Relaxed structures from a DFT study of interstitial Ta in ZnSe (F-43m)

They can include metastable forms and reference structures, such as a clean host or a free molecule. Learned potentials proposed many of the starting structures, and made any amorphous part.

A periodic cell (Se64TaZn64, charge +2, net moment 3 μB), relaxed in r2SCAN:
129
Lattice="-11.333 0 11.333 0 11.333 11.333 -11.333 11.333 0" pbc="T T T"
Zn -0.024 0.029 0.022
Zn -2.814 2.818 0.019
Zn -5.63 5.633 0.02
Zn -8.545 8.547 0.027
Zn -2.811 0.029 2.809
Zn -5.65 2.841 2.832
Zn -0.022 2.817 2.811
Zn -8.498 5.674 2.845
Zn -2.836 5.652 2.833
Zn -11.332 8.522 2.834
Zn -5.671 8.5 2.845
Zn -8.518 11.336 2.835
Se -4.252 4.253 4.251
Se -7.084 7.084 4.253
Se -9.915 9.916 4.251
Se -12.749 12.752 4.25
Zn -5.623 0.036 5.622
Zn -2.833 2.84 5.649
Zn -0.025 5.631 5.627
Zn -14.138 8.547 5.62
Zn -11.33 11.336 5.647
Zn -8.54 14.15 5.625
Zn -8.498 2.853 5.668
Zn -11.321 5.674 5.668
Zn -5.667 5.671 5.666
Zn -8.5 8.503 5.666
Zn -2.848 8.5 5.669
Zn -5.671 11.325 5.669
Se -7.083 4.256 7.083
Se -9.913 7.084 7.082
Se -4.254 7.084 7.083
Se -12.743 9.915 7.08
Se -7.083 9.914 7.082
Se -9.912 12.747 7.079
Se -15.585 12.759 7.082
Se -12.754 15.589 7.082
Zn -8.544 0.035 8.543
Zn -11.334 2.841 8.515
Zn -5.669 2.852 8.496
Zn -14.146 5.633 8.535
Zn -8.5 5.671 8.499
Zn -2.847 5.674 8.497
Zn -11.32 8.5 8.495
Zn -5.667 8.503 8.498
Zn -0.029 8.546 8.543
Zn -8.496 11.326 8.495
Zn -2.837 11.336 8.516
Zn -14.126 11.376 8.463
Zn -11.371 14.13 8.463
Zn -5.629 14.152 8.535
Zn -16.843 8.676 8.654
Zn -8.669 16.852 8.664
Se -9.915 4.253 9.914
Se -12.745 7.083 9.91
Se -7.082 7.084 9.912
Se -9.915 9.917 9.913
Se -4.251 9.916 9.914
Se -7.08 12.748 9.91
Se -18.417 12.758 9.914
Se -12.749 12.751 9.921
Se -15.583 15.585 9.916
Se -12.755 18.419 9.914
Se -15.493 10.005 10.006
Se -10.003 15.495 10.003
Zn -8.517 2.84 11.332
Zn -11.333 5.652 11.329
Zn -5.669 5.673 11.319
Zn -8.497 8.5 11.318
Zn -2.834 8.522 11.331
Zn -11.326 11.33 11.324
Zn -5.649 11.337 11.328
Zn -14.172 14.176 11.326
Zn -14.127 8.466 11.371
Zn -17.035 11.375 11.372
Zn -8.463 14.131 11.37
Zn -11.372 17.036 11.371
Se -12.75 4.253 12.748
Se -9.913 7.082 12.742
Se -12.75 9.923 12.748
Se -7.081 9.915 12.741
Se -15.577 12.75 12.749
Se -9.922 12.751 12.748
Se -4.251 12.753 12.747
Se -18.417 15.588 12.744
Se -12.749 15.578 12.749
Se -15.584 18.419 12.743
Se -12.749 21.251 12.749
Se -15.588 7.083 12.754
Se -18.419 9.915 12.755
Se -21.249 12.752 12.75
Se -7.082 15.59 12.753
Se -9.915 18.419 12.754
Zn -8.539 5.631 14.14
Zn -11.373 8.465 14.125
Zn -5.622 8.546 14.135
Zn -8.463 11.376 14.125
Zn -17.036 14.13 14.127
Zn -14.127 17.037 14.126
Zn -14.174 11.33 14.172
Zn -11.327 14.176 14.171
Se -10.007 10.006 15.491
Se -15.496 15.495 15.495
Se -12.756 7.083 15.586
Se -15.585 9.917 15.584
Se -18.419 12.747 15.586
Se -12.75 12.751 15.576
Se -7.082 12.759 15.584
Se -21.266 15.571 15.565
Se -9.916 15.586 15.582
Se -18.413 18.421 15.602
Se -12.744 18.419 15.584
Se -15.566 21.27 15.564
Zn -8.658 8.676 16.842
Zn -16.835 16.852 16.827
Zn -11.374 11.376 17.034
Zn -14.128 14.131 17.034
Se -12.756 9.915 18.417
Se -15.588 12.747 18.417
Se -9.915 12.758 18.416
Se -18.417 15.613 18.413
Se -12.746 15.589 18.416
Se -21.229 18.421 18.419
Ta -18.417 18.423 18.414
Se -15.605 18.422 18.409
Se -18.416 21.236 18.416
Se -12.751 12.753 21.247
Se -18.421 18.422 21.226
Se -15.568 15.572 21.263
Se -21.267 21.27 21.265

A periodic cell (Se64TaZn64, charge +4, net moment 1 μB), relaxed in r2SCAN with forces of up to 0.11 eV/Å left:
129
Lattice="-11.333 0 11.333 0 11.333 11.333 -11.333 11.333 0" pbc="T T T"
Zn -5.659 2.832 2.83
Se -4.244 4.245 4.239
Se -7.006 7.032 4.191
Se -12.791 12.808 4.19
Se -9.924 9.891 4.351
Zn -2.834 2.891 5.677
Zn -5.597 5.654 5.68
Zn -8.156 8.455 5.674
Zn -11.365 11.667 5.68
Ta -11.322 8.488 5.791
Se -9.817 6.981 7.023
Se -12.838 10.002 7.025
Se -7.057 4.224 7.053
Se -4.221 7.071 7.087
Se -7.018 9.932 7.13
Se -15.602 12.767 7.053
Se -9.881 12.793 7.135
Se -12.743 15.592 7.086
Zn -5.586 8.476 8.52
Zn -19.823 11.326 8.512
Zn -8.468 11.342 8.52
Zn -17.001 14.166 8.52
Zn -11.339 14.23 8.522
Zn -14.158 16.992 8.514
Zn -11.359 8.529 8.695
Zn -8.232 5.403 8.766
Zn -14.439 11.608 8.782
Se -9.936 4.219 9.942
Se -12.758 7.059 9.924
Se -7.051 7.104 9.946
Se -15.599 9.882 9.947
Se -9.89 9.927 9.926
Se -4.233 9.919 9.932
Se -18.41 12.74 9.93
Se -7.07 12.748 9.915
Se -12.717 12.768 9.95
Se -15.576 15.574 9.929
Se -9.9 15.588 9.934
Se -12.741 18.415 9.914
Zn -14.16 2.836 11.326
Zn -16.986 5.663 11.329
Zn -2.822 8.487 11.297
Zn -5.665 11.331 11.329
Zn -19.812 14.158 11.349
Zn -8.49 14.159 11.33
Zn -11.334 17.007 11.297
Zn -11.313 5.672 11.376
Zn -14.148 8.502 11.376
Zn -8.503 8.482 11.377
Zn -17.012 11.328 11.361
Zn -11.334 11.319 11.377
Zn -14.167 14.177 11.363
Zn -16.989 16.978 11.351
Se -12.752 4.257 12.735
Se -15.56 7.064 12.738
Se -7.09 9.92 12.737
Se -9.896 12.729 12.738
Se -4.254 12.758 12.73
Se -7.063 15.567 12.733
Se -9.888 18.389 12.746
Se -12.767 21.268 12.735
Se -9.911 7.078 12.763
Se -18.402 9.877 12.757
Se -12.737 9.904 12.764
Se -15.58 12.741 12.762
Se -21.275 12.753 12.752
Se -18.407 15.571 12.766
Se -12.703 15.571 12.762
Se -15.59 18.445 12.752
Zn -19.563 11.593 13.927
Zn -14.429 16.732 13.931
Zn -11.33 19.833 13.958
Zn -2.856 11.36 14.126
Zn -8.461 16.965 14.133
Zn -11.316 2.908 14.153
Zn -14.147 5.67 14.174
Zn -16.909 8.505 14.154
Zn -11.326 8.494 14.19
Zn -5.74 8.485 14.155
Zn -14.158 11.325 14.165
Zn -8.502 11.317 14.176
Zn -11.335 14.077 14.158
Zn -16.993 14.16 14.171
Zn -19.829 16.995 14.168
Se -9.865 15.508 15.524
Se -15.642 21.291 15.521
Se -12.742 7.075 15.584
Se -15.552 9.907 15.591
Se -9.909 9.908 15.584
Se -12.741 12.716 15.592
Se -7.075 12.745 15.571
Se -18.391 12.758 15.637
Se -21.244 15.596 15.588
Se -15.595 15.555 15.641
Se -18.43 18.41 15.588
Se -12.727 18.421 15.675
Zn -11.328 5.687 17.004
Zn -14.13 8.492 17.005
Zn -8.518 8.496 17.004
Zn -16.928 11.326 16.999
Zn -11.323 11.298 17.006
Zn -5.722 11.335 17.009
Zn -14.157 14.096 16.999
Zn -8.483 14.101 17.011
Zn -19.83 14.223 16.998
Zn -11.285 16.662 17.007
Zn -17.055 17 16.999
Zn -14.496 19.871 17.011
Se -12.741 9.908 18.424
Se -15.571 12.739 18.436
Se -9.902 12.721 18.417
Se -18.411 15.578 18.432
Se -21.243 18.41 18.422
Se -18.425 21.242 18.418
Se -12.765 15.521 18.458
Se -15.624 18.383 18.461
Zn -11.326 8.495 19.818
Zn -14.146 11.318 19.834
Zn -11.305 14.091 19.846
Zn -16.991 14.164 19.833
Zn -19.836 17.008 19.832
Zn -14.172 16.974 19.85
Zn -17.058 19.842 19.85
Se -15.577 15.575 21.246
Se -21.247 21.24 21.246
Se -12.748 12.737 21.262
Se -18.418 18.403 21.265
Zn -11.318 11.324 22.627
Zn -19.836 19.837 22.629

A periodic cell (Se64TaZn64, charge +5), relaxed in r2SCAN:
129
Lattice="-11.333 0 11.333 0 11.333 11.333 -11.333 11.333 0" pbc="T T T"
Zn -2.829 2.827 0.007
Zn -0.317 0.316 0.324
Zn -5.338 5.337 0.329
Zn -8.506 8.516 0.361
Zn -2.831 0.005 2.836
Zn -5.659 2.827 2.838
Zn -0.006 2.829 2.837
Zn -2.828 5.657 2.839
Zn -8.476 5.664 2.905
Zn -11.334 8.513 2.908
Zn -5.663 8.478 2.907
Zn -8.513 11.336 2.91
Se -4.246 4.242 4.253
Se -7.081 7.081 4.279
Se -9.909 9.908 4.277
Se -12.747 12.743 4.253
Zn -0.317 5.344 5.35
Zn -5.343 0.316 5.351
Zn -8.483 2.91 5.662
Zn -11.32 5.678 5.68
Zn -5.66 5.659 5.668
Zn -14.093 8.514 5.666
Zn -8.498 8.497 5.703
Zn -2.909 8.482 5.662
Zn -11.334 11.333 5.668
Zn -5.677 11.321 5.681
Zn -8.515 14.093 5.668
Zn -14.163 14.162 5.661
Se -7.083 4.267 7.091
Se -9.914 7.08 7.087
Se -4.27 7.081 7.09
Se -12.725 9.909 7.092
Se -7.081 9.912 7.087
Se -9.911 12.722 7.091
Se -15.563 12.76 7.125
Se -12.762 15.562 7.124
Zn -8.501 0.381 8.499
Zn -11.338 2.91 8.515
Zn -5.658 2.902 8.488
Zn -14.096 5.665 8.522
Zn -8.498 5.697 8.502
Zn -2.9 5.66 8.488
Zn -16.639 8.518 8.494
Zn -11.299 8.498 8.503
Zn -5.698 8.498 8.502
Zn -0.374 8.507 8.501
Zn -14.091 11.337 8.489
Zn -8.498 11.298 8.503
Zn -2.91 11.337 8.515
Zn -11.333 14.094 8.488
Zn -5.665 14.094 8.521
Zn -8.502 16.647 8.499
Se -9.91 4.267 9.917
Se -12.723 7.081 9.919
Se -7.082 7.08 9.919
Se -9.914 9.912 9.919
Se -4.27 9.908 9.916
Se -12.745 12.748 9.932
Se -7.083 12.72 9.918
Se -15.581 15.582 9.931
Se -15.528 9.96 9.97
Se -18.366 12.799 9.969
Se -9.955 15.53 9.963
Se -12.797 18.367 9.963
Zn -8.513 2.903 11.342
Zn -11.333 5.659 11.339
Zn -5.675 5.677 11.326
Zn -14.095 8.479 11.338
Zn -8.499 8.498 11.302
Zn -2.901 8.513 11.34
Zn -11.319 11.321 11.323
Zn -5.66 11.332 11.339
Zn -8.479 14.095 11.336
Zn -14.163 14.17 11.333
Zn -16.962 11.367 11.373
Zn -11.357 16.968 11.37
Se -9.912 7.081 12.73
Se -12.751 9.927 12.747
Se -7.085 9.908 12.73
Se -9.928 12.751 12.746
Se -12.748 4.242 12.753
Se -15.565 7.117 12.768
Se -18.365 9.959 12.807
Se -4.246 12.745 12.753
Se -21.209 12.759 12.77
Se -15.571 12.763 12.764
Se -18.403 15.582 12.753
Se -12.757 15.576 12.76
Se -7.118 15.563 12.766
Se -15.582 18.403 12.752
Se -9.952 18.371 12.803
Se -12.762 21.207 12.768
Zn -8.515 5.66 14.099
Zn -11.339 8.483 14.091
Zn -5.661 8.513 14.099
Zn -8.485 11.338 14.09
Zn -14.168 11.331 14.166
Zn -17.002 14.17 14.171
Zn -11.329 14.172 14.165
Zn -14.166 17.003 14.168
Se -9.968 9.964 15.526
Se -18.372 18.368 15.536
Se -12.761 7.121 15.572
Se -15.586 9.926 15.584
Se -18.402 12.747 15.589
Se -12.764 12.765 15.57
Se -7.127 12.754 15.575
Se -21.209 15.561 15.571
Se -15.575 15.577 15.578
Se -9.926 15.587 15.582
Se -12.747 18.402 15.587
Se -15.565 21.207 15.571
Zn -8.499 8.508 16.628
Zn -11.371 11.372 16.962
Zn -14.17 14.172 17.004
Zn -16.968 16.969 16.977
Se -12.807 9.963 18.365
Se -15.587 12.75 18.406
Se -9.966 12.805 18.366
Se -18.372 15.529 18.379
Se -12.752 15.587 18.406
Se -21.224 18.443 18.443
Se -15.532 18.371 18.38
Se -18.443 21.227 18.44
Ta -19.836 19.837 19.831
Se -12.758 12.754 21.205
Se -15.568 15.563 21.214
Se -18.45 18.452 21.216
Se -21.226 21.226 21.223

A periodic cell (Se27TaZn27, charge +5), relaxed in HSE06:
55
Lattice="-8.4998 0 8.4998 0 8.4998 8.4998 -8.4998 8.4998 0" pbc="T T T"
Zn -0.238 0.212 0.215
Zn -2.632 2.602 0.205
Zn -5.684 5.674 0.335
Zn -2.621 0.21 2.604
Zn -0.226 2.602 2.614
Zn -5.664 2.864 2.863
Zn -2.887 5.633 2.869
Zn -8.468 5.662 2.869
Zn -5.691 8.441 2.875
Se -4.27 4.238 4.256
Se -7.081 7.046 4.259
Se -9.92 9.893 4.31
Zn -5.681 0.348 5.654
Zn -8.475 2.865 5.669
Zn -2.881 2.864 5.651
Zn -5.676 5.647 5.661
Zn -11.001 5.674 5.652
Zn -0.36 5.68 5.661
Zn -8.462 8.441 5.651
Zn -2.896 8.444 5.667
Zn -5.685 10.991 5.653
Se -7.084 4.239 7.064
Se -4.274 7.05 7.063
Se -9.891 7.112 7.13
Se -12.713 9.934 7.126
Se -7.133 9.869 7.117
Se -9.956 12.699 7.114
Zn -8.469 5.633 8.45
Zn -2.889 5.665 8.45
Zn -5.666 8.444 8.443
Zn -5.692 2.864 8.455
Zn -11.321 8.514 8.518
Zn -8.524 11.315 8.502
Se -9.928 4.289 9.91
Se -12.708 7.113 9.948
Se -7.151 7.119 9.867
Se -15.531 9.893 9.917
Se -9.929 9.922 9.907
Se -4.324 9.894 9.903
Se -12.727 12.698 9.88
Se -7.131 12.692 9.939
Se -9.927 15.502 9.911
Zn -5.678 5.679 10.978
Zn -8.54 8.519 11.295
Zn -11.337 11.314 11.31
Se -9.968 7.119 12.685
Se -12.723 9.871 12.701
Se -7.148 9.938 12.688
Se -9.9 12.692 12.703
Se -15.564 12.762 12.774
Se -12.784 15.538 12.767
Ta -14.178 14.145 14.157
Se -9.936 9.895 15.509
Se -12.791 12.756 15.544
Se -15.57 15.54 15.554

A periodic cell (Se27TaZn27, charge +4, net moment 1 μB), relaxed in HSE06:
55
Lattice="-8.4998 0 8.4998 0 8.4998 8.4998 -8.4998 8.4998 0" pbc="T T T"
Se -4.321 4.312 4.159
Se -7.045 7.041 4.17
Se -9.946 9.885 4.365
Zn -2.897 3.175 5.652
Zn -5.655 5.707 5.667
Zn -0.072 5.72 5.651
Zn -8.186 8.473 5.655
Zn -2.851 8.502 5.659
Zn -5.626 11.277 5.666
Ta -11.337 8.486 5.806
Se -7.106 4.255 7.034
Se -9.829 6.971 6.989
Se -12.88 10.014 6.983
Se -4.256 7.09 7.07
Se -7.054 9.933 7.13
Se -9.915 12.795 7.116
Zn -2.862 5.728 8.482
Zn -5.625 8.488 8.484
Zn -0.065 8.515 8.464
Zn -2.833 11.283 8.469
Zn -8.498 11.365 8.481
Zn -5.856 3.021 8.686
Zn -8.362 5.522 8.671
Zn -11.404 8.576 8.688
Se -9.98 4.239 9.916
Se -12.783 7.069 9.874
Se -7.085 7.128 9.931
Se -15.605 9.866 9.918
Se -9.906 9.946 9.884
Se -4.278 9.935 9.909
Se -12.72 12.766 9.939
Se -7.096 12.773 9.87
Se -9.915 15.576 9.906
Zn -8.306 3.045 11.143
Zn -2.841 8.514 11.142
Zn -5.882 5.477 11.183
Zn -11.342 5.734 11.324
Zn -14.123 8.509 11.332
Zn -8.578 8.494 11.327
Zn -11.355 11.283 11.336
Zn -5.705 11.369 11.272
Zn -8.502 14.163 11.286
Se -9.949 7.098 12.736
Se -12.745 9.899 12.739
Se -7.159 9.974 12.65
Se -9.882 12.693 12.667
Se -15.596 12.733 12.838
Se -12.723 15.6 12.841
Zn -6.016 8.55 14.133
Zn -11.304 13.85 14.141
Zn -8.546 11.309 14.166
Se -9.941 9.905 15.56
Se -12.771 12.708 15.604
Se -15.638 15.565 15.596
Zn -14.187 14.168 16.961

A periodic cell (Se27TaZn27, charge +3, net moment 2 μB), relaxed in HSE06:
55
Lattice="-8.4998 0 8.4998 0 8.4998 8.4998 -8.4998 8.4998 0" pbc="T T T"
Zn -5.714 5.723 0.016
Zn -2.767 0.052 2.768
Zn -5.641 2.862 2.833
Zn -8.455 5.725 2.767
Zn -2.839 5.673 2.836
Se -4.238 4.257 4.239
Se -7.056 7.085 4.234
Se -9.913 9.931 4.246
Zn -2.836 2.862 5.641
Zn -5.638 5.673 5.638
Zn -8.501 8.492 5.58
Zn -5.709 0.05 5.705
Zn -8.464 2.81 5.689
Zn -0.021 5.723 5.708
Zn -11.145 5.85 5.798
Zn -5.896 11.195 5.876
Se -7.055 4.258 7.056
Se -4.229 7.085 7.054
Se -12.734 9.932 7.062
Se -9.91 12.744 7.068
Se -9.821 7.15 7.164
Se -7.166 9.792 7.173
Zn -8.489 0.026 8.487
Zn -11.288 2.816 8.502
Zn -5.693 2.811 8.464
Zn -8.489 5.584 8.489
Zn -2.766 5.725 8.455
Zn -11.407 8.494 8.478
Zn -5.57 8.492 8.5
Zn -8.492 11.39 8.49
Se -7.159 7.154 9.817
Se -9.815 9.794 9.813
Se -9.921 4.257 9.92
Se -12.749 7.082 9.921
Se -15.578 9.933 9.899
Se -4.24 9.935 9.912
Se -7.067 12.744 9.909
Se -9.896 15.6 9.897
Se -12.71 12.743 9.976
Zn -11.088 11.211 11.095
Zn -5.824 5.842 11.163
Zn -8.513 2.81 11.286
Zn -14.198 8.513 11.283
Zn -8.479 8.494 11.402
Se -9.922 7.084 12.745
Se -7.061 9.932 12.731
Se -12.741 10.062 12.739
Ta -12.74 12.743 12.742
Se -9.962 12.743 12.712
Se -12.737 15.514 12.737
Se -15.51 12.738 12.769
Zn -11.283 8.519 14.188
Se -12.771 12.742 15.491
Se -9.898 9.933 15.576
Se -15.58 15.601 15.577

A periodic cell (Se27TaZn27, charge +2, net moment 3 μB), relaxed in HSE06:
55
Lattice="-8.4998 0 8.4998 0 8.4998 8.4998 -8.4998 8.4998 0" pbc="T T T"
Zn -2.79 0.026 2.79
Zn -5.649 2.856 2.829
Zn -8.479 5.71 2.785
Se -4.239 4.255 4.239
Se -7.063 7.08 4.232
Se -9.912 9.929 4.239
Zn -2.831 2.856 5.646
Zn -5.647 5.673 5.644
Zn -8.489 8.507 5.587
Zn -5.688 0.025 5.686
Zn -8.488 2.821 5.673
Zn -11.169 5.847 5.808
Zn -5.822 11.189 5.82
Se -7.061 4.247 7.06
Se -4.231 7.079 7.061
Se -7.145 9.833 7.15
Se -12.738 9.929 7.064
Se -9.91 12.753 7.066
Se -9.82 7.159 7.157
Zn -8.491 0.021 8.487
Zn -11.302 2.821 8.49
Zn -5.677 2.818 8.482
Zn -8.488 5.594 8.487
Zn -14.193 5.709 8.499
Zn -2.786 5.708 8.476
Zn -11.391 8.506 8.488
Zn -5.583 8.507 8.488
Zn -8.488 11.399 8.488
Se -7.155 7.162 9.818
Se -9.828 9.833 9.829
Se -9.915 4.248 9.916
Se -12.745 7.079 9.914
Se -15.575 9.923 9.901
Se -4.237 9.931 9.913
Se -12.726 12.755 9.946
Se -7.066 12.755 9.911
Se -9.899 15.599 9.898
Zn -5.81 5.844 11.167
Zn -11.158 11.19 11.152
Zn -8.493 2.818 11.3
Zn -11.332 5.672 11.33
Zn -14.183 8.509 11.294
Zn -8.488 8.506 11.39
Se -9.913 7.079 12.744
Se -7.064 9.93 12.739
Se -12.74 9.969 12.736
Ta -12.739 12.763 12.737
Se -9.949 12.758 12.724
Se -12.737 15.552 12.739
Se -15.528 12.755 12.751
Zn -8.5 5.708 14.19
Zn -11.297 8.511 14.177
Se -12.752 12.759 15.529
Se -9.903 9.924 15.573
Se -15.579 15.599 15.578

A periodic cell (Se27TaZn27, charge +1, net moment 2 μB), relaxed in HSE06:
55
Lattice="-8.4998 0 8.4998 0 8.4998 8.4998 -8.4998 8.4998 0" pbc="T T T"
Zn -2.82 0.022 2.835
Zn -5.68 2.856 2.849
Zn -2.861 5.681 2.852
Zn -8.522 11.325 2.856
Se -7.093 7.08 4.244
Se -4.261 4.25 4.268
Se -9.931 9.915 4.276
Zn -8.512 8.491 5.635
Zn -5.694 0.022 5.704
Zn -2.847 2.844 5.68
Zn -5.677 5.681 5.669
Zn -8.531 14.188 5.731
Zn -11.213 5.838 5.818
Zn -5.861 11.187 5.844
Se -7.087 4.241 7.077
Se -4.241 7.079 7.08
Se -12.753 9.916 7.094
Se -9.921 12.728 7.105
Se -9.835 7.119 7.193
Se -7.145 9.791 7.2
Zn -8.523 0.049 8.502
Zn -8.495 5.586 8.535
Zn -11.395 8.49 8.513
Zn -5.594 8.474 8.541
Zn -14.17 11.328 8.504
Zn -8.503 11.355 8.522
Zn -11.294 14.189 8.495
Zn -5.72 14.198 8.498
Se -9.95 4.24 9.944
Se -12.784 7.08 9.935
Se -7.146 7.123 9.883
Se -9.828 9.79 9.878
Se -15.606 9.948 9.919
Se -4.254 9.937 9.937
Se -12.64 12.675 9.886
Se -7.098 12.756 9.931
Se -9.925 15.616 9.91
Zn -5.817 5.782 11.219
Zn -11.179 11.193 11.158
Zn -14.208 8.534 11.32
Zn -8.531 14.199 11.309
Zn -8.49 8.476 11.433
Se -12.786 10.007 12.738
Ta -12.851 12.838 12.674
Se -10.009 12.771 12.721
Se -9.948 7.078 12.786
Se -7.093 9.938 12.774
Se -12.692 15.623 12.833
Se -15.642 12.672 12.886
Zn -11.354 8.549 14.173
Zn -8.545 11.355 14.166
Se -12.805 12.769 15.52
Se -9.946 9.947 15.583
Se -15.616 15.615 15.6
Zn -11.361 11.354 16.987

A periodic cell (Se27TaZn27, net moment 1 μB), relaxed in HSE06:
55
Lattice="-8.4998 0 8.4998 0 8.4998 8.4998 -8.4998 8.4998 0" pbc="T T T"
Zn -2.826 0.053 2.832
Zn -5.685 2.849 2.841
Zn -2.854 5.689 2.85
Zn -8.484 11.365 2.885
Se -7.087 7.077 4.228
Se -4.262 4.25 4.265
Se -9.918 9.937 4.269
Zn -8.548 8.452 5.618
Zn -5.697 0.053 5.699
Zn -2.841 2.846 5.686
Zn -5.674 5.69 5.674
Zn -11.272 5.771 5.748
Zn -8.502 14.172 5.737
Zn -5.879 11.184 5.888
Se -7.078 4.242 7.084
Se -9.898 7.067 7.132
Se -4.225 7.075 7.089
Se -12.761 9.938 7.108
Se -9.913 12.728 7.114
Se -7.18 9.73 7.187
Zn -8.524 0.08 8.502
Zn -8.515 5.6 8.512
Zn -11.413 8.454 8.48
Zn -5.61 8.456 8.549
Zn -8.515 11.31 8.514
Zn -14.141 11.368 8.545
Zn -11.286 14.173 8.527
Zn -5.75 14.183 8.502
Se -9.847 9.734 9.85
Se -9.945 4.241 9.947
Se -12.802 7.075 9.938
Se -7.137 7.079 9.892
Se -4.261 9.94 9.923
Se -15.595 9.968 9.931
Se -12.617 12.689 9.934
Se -7.113 12.73 9.913
Se -9.916 15.64 9.912
Zn -11.136 11.193 11.154
Zn -5.759 5.8 11.276
Zn -14.184 8.567 11.344
Zn -8.519 14.186 11.279
Zn -8.483 8.458 11.415
Se -9.925 12.711 12.618
Ta -12.778 12.863 12.749
Se -9.94 7.075 12.801
Se -7.105 9.94 12.763
Se -12.774 10.041 12.756
Se -12.755 15.738 12.771
Se -15.595 12.686 12.909
Zn -8.54 11.376 14.14
Zn -11.358 8.57 14.169
Se -9.945 9.979 15.58
Se -12.914 12.705 15.594
Se -15.617 15.64 15.608
Zn -11.387 11.376 16.982

A periodic cell (Se27TaZn27, charge -1), relaxed in HSE06:
55
Lattice="-8.4998 0 8.4998 0 8.4998 8.4998 -8.4998 8.4998 0" pbc="T T T"
Zn -0.081 0.118 0.075
Zn -2.879 2.879 0.086
Zn -5.829 5.833 0.321
Zn -5.684 2.851 2.84
Zn -8.481 5.749 2.831
Zn -5.72 8.501 2.833
Zn -2.873 0.077 2.873
Zn -0.086 2.882 2.881
Se -4.251 4.254 4.251
Se -7.091 7.109 4.277
Se -9.921 9.911 4.306
Zn -8.475 2.843 5.708
Zn -2.845 2.852 5.685
Zn -5.66 5.673 5.659
Zn -2.832 8.496 5.714
Zn -5.763 0.289 5.761
Zn -0.316 5.82 5.811
Zn -8.519 8.493 5.811
Se -9.981 6.88 6.899
Se -6.914 9.949 6.921
Se -7.09 4.272 7.089
Se -4.273 7.108 7.09
Se -12.719 9.953 7.167
Se -9.971 12.729 7.179
Zn -11.256 8.345 8.334
Zn -8.349 11.276 8.347
Zn -5.715 2.842 8.475
Zn -2.83 5.749 8.479
Zn -8.493 5.828 8.504
Zn -5.815 8.484 8.524
Se -9.692 9.685 9.696
Se -12.506 12.53 9.708
Se -9.916 4.298 9.918
Se -4.302 9.908 9.921
Se -6.886 6.871 9.993
Se -12.722 7.186 9.967
Se -15.61 9.985 9.973
Se -7.182 12.728 9.974
Se -9.957 15.631 9.958
Zn -11.069 11.082 11.075
Zn -8.329 8.339 11.249
Zn -11.342 5.692 11.337
Zn -13.53 13.485 11.552
Se -12.536 9.737 12.535
Se -9.715 12.542 12.514
Se -9.962 7.182 12.716
Se -7.166 9.952 12.716
Se -16.04 12.905 12.938
Se -12.885 15.961 12.894
Zn -11.508 13.544 13.597
Zn -13.668 11.422 13.684
Ta -13.94 13.878 13.959
Se -9.973 9.986 15.605
Se -15.634 15.648 15.629
Se -12.935 12.921 16.064

A periodic cell (Se27TaZn27, charge +5), relaxed in DD-RSH-CAM:
55
Lattice="-8.4998 0 8.4998 0 8.4998 8.4998 -8.4998 8.4998 0" pbc="T T T"
Zn -0.225 0.199 0.202
Zn -2.646 2.615 0.191
Zn -5.683 5.673 0.344
Zn -2.634 0.198 2.617
Zn -0.212 2.615 2.627
Zn -5.667 2.863 2.864
Zn -2.887 5.634 2.869
Zn -8.468 5.658 2.869
Zn -5.688 8.44 2.875
Se -4.27 4.238 4.256
Se -7.081 7.046 4.258
Se -9.919 9.894 4.314
Zn -5.681 0.357 5.654
Zn -8.475 2.863 5.666
Zn -2.881 2.863 5.653
Zn -5.676 5.646 5.661
Zn -10.992 5.673 5.653
Zn -0.369 5.68 5.66
Zn -8.462 8.44 5.655
Zn -2.896 8.443 5.664
Zn -5.684 10.981 5.653
Se -7.085 4.238 7.064
Se -9.891 7.118 7.136
Se -4.273 7.05 7.063
Se -12.708 9.934 7.131
Se -7.138 9.871 7.122
Se -9.954 12.694 7.118
Zn -5.669 8.443 8.443
Zn -5.689 2.863 8.455
Zn -8.469 5.634 8.45
Zn -2.889 5.661 8.45
Zn -11.318 8.516 8.521
Zn -8.527 11.311 8.505
Se -9.928 4.292 9.909
Se -12.703 7.118 9.948
Se -7.157 7.125 9.867
Se -15.527 9.894 9.917
Se -9.93 9.924 9.906
Se -4.327 9.895 9.902
Se -12.723 12.693 9.881
Se -7.135 12.688 9.938
Se -9.927 15.498 9.911
Zn -5.679 5.679 10.969
Zn -8.544 8.521 11.291
Zn -11.334 11.31 11.307
Se -9.968 7.125 12.679
Se -12.718 9.872 12.696
Se -7.153 9.937 12.682
Se -9.902 12.688 12.698
Se -15.555 12.774 12.783
Se -12.793 15.531 12.777
Ta -14.179 14.147 14.156
Se -9.937 9.896 15.505
Se -12.8 12.767 15.534
Se -15.561 15.533 15.544

A periodic cell (Se27TaZn27, charge +4, net moment 1 μB), relaxed in DD-RSH-CAM:
55
Lattice="-8.4998 0 8.4998 0 8.4998 8.4998 -8.4998 8.4998 0" pbc="T T T"
Se -4.318 4.301 4.173
Se -7.062 7.046 4.191
Se -9.919 9.918 4.311
Zn -2.867 3.179 5.646
Zn -0.063 5.713 5.648
Zn -5.66 5.7 5.668
Ta -11.347 8.508 5.709
Zn -8.191 8.491 5.665
Zn -2.848 8.5 5.657
Zn -5.629 11.282 5.653
Se -7.108 4.258 7.035
Se -9.907 7.051 7.044
Se -12.817 9.959 7.019
Se -4.26 7.087 7.062
Se -7.043 9.938 7.13
Se -9.911 12.799 7.123
Zn -2.869 5.723 8.483
Zn -5.63 8.476 8.486
Zn -0.057 8.519 8.469
Zn -2.825 11.29 8.471
Zn -8.497 11.359 8.479
Zn -5.847 3.011 8.663
Zn -8.367 5.527 8.654
Zn -11.394 8.557 8.725
Se -9.97 4.245 9.915
Se -12.793 7.059 9.894
Se -7.09 7.119 9.929
Se -15.598 9.873 9.914
Se -4.288 9.947 9.897
Se -9.902 9.954 9.899
Se -12.723 12.757 9.929
Se -7.099 12.767 9.872
Se -9.906 15.566 9.9
Zn -2.839 8.518 11.106
Zn -8.336 3.009 11.172
Zn -5.849 5.499 11.201
Zn -11.342 5.719 11.329
Zn -14.139 8.503 11.338
Zn -8.568 8.494 11.332
Zn -11.352 11.293 11.344
Zn -5.707 11.367 11.278
Zn -8.496 14.158 11.292
Se -9.946 7.093 12.735
Se -12.75 9.896 12.736
Se -7.152 9.972 12.667
Se -9.886 12.712 12.685
Se -15.595 12.738 12.822
Se -12.753 15.581 12.789
Zn -6.011 8.527 14.13
Zn -8.543 11.314 14.169
Zn -11.327 13.858 14.152
Se -9.934 9.908 15.558
Se -12.781 12.705 15.611
Se -15.638 15.565 15.6
Zn -14.192 14.163 16.965
